Relaxed structures: Al2PSb

In Al2PSb, one Sb atom in 8 was replaced by Si or Ge. All runs used one cell of 32 atoms, in which the atoms and the lattice relaxed.

Si substituting for Sb in Al2PSb (P-4m2), 1 in 8, relaxed in PBEsol (VASP):
{"group": "I-42m", "cell": {"a": 11.471, "c": 11.748}, "sites": [["Al", "8i", 0.1154, 0.1154, 0.8693], ["Al", "8i", 0.1258, 0.1258, 0.3588], ["Al", "16j", 0.1253, 0.3734, 0.6412], ["P", "16j", 0.0006, 0.2483, 0.7524], ["Sb", "2b", 0, 0, 0.5], ["Sb", "4c", 0, 0.5, 0], ["Sb", "8i", 0.2483, 0.2483, 0.9987], ["Si", "2a", 0, 0, 0]]}

Ge substituting for Sb in Al2PSb (P-4m2), 1 in 8, relaxed in PBEsol (VASP):
{"group": "I-42m", "cell": {"a": 11.478, "c": 11.755}, "sites": [["Al", "8i", 0.1162, 0.1162, 0.8683], ["Al", "8i", 0.1258, 0.1258, 0.359], ["Al", "16j", 0.1253, 0.3737, 0.641], ["Ge", "2a", 0, 0, 0], ["P", "16j", 0.0006, 0.2486, 0.752], ["Sb", "2b", 0, 0, 0.5], ["Sb", "4c", 0, 0.5, 0], ["Sb", "8i", 0.2483, 0.2483, 0.9989]]}
